Sc5AsBi4 (Immm)

This crystal was modelled from Sc5SbBi4 (Immm) by replacing Sb by As.

The geometry is from r2SCAN (VASP, 450 eV cutoff) under symmetry constraints. Values from PBEsol (VASP) and the machine-learned potential PET-OMat-S follow a separate relaxation.

Computing times, on virtual CPUs of a shared Intel Xeon server
Method | k-points | One run
r2SCAN (VASP) | 8×8×8 | 3.9 min on 16 CPUs
PBEsol (VASP) | 8×8×8 | 3.8 min on 8 CPUs
PET-OMat-S | n/a | under 1 s on 1 CPU
One run is the wall time to compute the 10-atom cell from scratch, at fixed geometry with those k-points, plus any analysis of its bands, orbitals and charges, which differs between methods.

The density of states is a broadened average over interpolated bands, and can be 20% or more from the value at the Fermi level itself.

Property | r2SCAN | PBEsol | PET-OMat-S
Formation energy (eV/atom) | −0.976 | −0.838 | −0.763
Volume per atom (Å³) | 25.83 | 24.90 | 26.09
Bulk modulus (GPa) | n/a | n/a | 61
Density of states at E_F (states/eV per atom) | 0.17 | 0.23 | n/a

It has no band gap in r2SCAN, and the states at the Fermi level are mainly Sc d and Bi p.

At 0 K, PET-OMat-S finds no imaginary vibration in a supercell of 80 atoms.

The crystal is orthorhombic, Immm (No. 71), with a = 4.144 Å, b = 5.931 Å, c = 21.020 Å. Its sites are Sc 2a (0, 0, 0), 4i (0, 0, 0.2024), 4i (0, 0, 0.4114); As 2d (0, 1/2, 0); Bi 4j (1/2, 0, 0.1003), 4j (0, 1/2, 0.1950).